Crystal record: Cs2SnPbI6 (P4/m)

This crystal was built from Cs2SnGeI6 (P4/m; itself made from CsSnI3 by substitution) by replacing Ge by Pb.

GPAW relaxed the cell in PBE, with GPAW's PBE PAW data sets, plane waves to 550 eV, Gaussian smearing of 0.02 eV. That geometry also served for the hybrid HSE06@PBE (GPAW). A copy was also relaxed with the machine-learned potential PET-OMat-S.

Computing times, on virtual CPUs of a shared server
Method | k-points | One run
PBE (GPAW) | 3×3×4 | 4.3 min on 2 CPUs
HSE06@PBE (GPAW) | 2×2×2 | 94 s on 4 CPUs
PET-OMat-S | n/a | under 1 s on 1 CPU
One run is the wall time to compute the 10-atom cell from scratch, at fixed geometry with those k-points, plus any analysis of its bands, orbitals and charges, which differs between methods.

A machine-learned potential finds that this structure, once disturbed, distorts and gains at least 7 meV per atom. Spin-orbit coupling is left out of the properties listed below, though the crystal holds I and Pb. The formation energy's elemental references include the I2 molecule.

Property | Method and value
Band gap (eV) | PBE gives 1.01, HSE06@PBE gives 1.52
Formation energy (eV/atom) | PBE gives −1.124, PET-OMat-S gives −1.119
Volume per atom (Å³) | PBE gives 49.87, PET-OMat-S gives 49.75
Bulk modulus (GPa) | PET-OMat-S gives 15
Harmonic-mean electron mass (m_e) | PBE gives 0.167
Harmonic-mean hole mass (m_e) | PBE gives 0.15

In PBE the gap is direct; the valence edge is mainly I p and Sn s; the conduction edge is mainly Sn p and Pb p.

At 0 K, PET-OMat-S finds it unstable, with imaginary vibration at the zone centre (down to 48i cm⁻¹).

Tetragonal, P4/m (No. 83), with a = 8.792 Å, c = 6.452 Å
Pb 1b (0, 0, 1/2)
Sn 1d (1/2, 1/2, 1/2)
I 4k (0.192, 0.313, 1/2), 1c (1/2, 1/2, 0), 1a (0, 0, 0)
Cs 2e (0, 1/2, 0)

Cs has 8 I at 4.00 to 4.40 Å; Sn has 6 I at 3.17 to 3.23 Å; Pb has 6 I at 3.23 Å.